Crystal record: Al2InGa3AsN5 (P3)

Al2InGa3AsN5 was modelled from InGaAs2 (P3m1; itself made from GaAs by substitution) by replacing 66.7% of the In by Al in an ordered pattern, then replacing 83.3% of the As by N in an ordered pattern.

How was it computed?
We optimised the atoms and lattice with plane-wave PBEsol, keeping the symmetry. For comparison we relaxed it with the machine-learned potential PET-MAD-S 1.6.

Computing times, on virtual CPUs of a shared Intel Xeon (Granite Rapids) server
Method | k-points | One run
PBEsol | 4×4×4 | 47 s on 1 CPU
PET-MAD-S 1.6 | n/a | under 1 s on 1 CPU
One run is the wall time to compute the 12-atom cell from scratch, at fixed geometry with those k-points, plus any analysis of its bands, orbitals and charges, which differs between methods.

Where are the atoms?
{"space_group": "P3 (No. 143)", "abc_angstrom": [5.776, 5.776, 5.451], "angles": [90, 90, 120], "sites": [["Ga", "3d", 0.0093, 0.3835, 0.5168], ["N", "1b", 0.3333, 0.6667, 0.3641], ["N", "1c", 0.6667, 0.3333, 0.4137], ["As", "1a", 0, 0, 0.3586], ["N", "3d", 0.0316, 0.3494, 0.874], ["Al", "1b", 0.3333, 0.6667, 0.0063], ["In", "1c", 0.6667, 0.3333, 0.014], ["Al", "1a", 0, 0, 0.9151]]}

What is known of its stability?
At 0 K, PBEsol finds no imaginary vibration at the zone centre. Its PBEsol energy of mixing from Al2InGa3As6 and Al2InGa3N6 in the P31m structure is +107 meV/atom.

What does the calculation predict?
Property | Method and value
Band gap (eV) | PBEsol gives 1.31
Formation energy (eV/atom) | PBEsol gives −0.592, PET-MAD-S 1.6 gives −0.692
Volume per atom (Å³) | PBEsol gives 13.13, PET-MAD-S 1.6 gives 13.14
Mean static permittivity | PBEsol gives 12.6

In PBEsol the gap is nearly direct in this ordered cell; the valence edge is mainly N p and As p.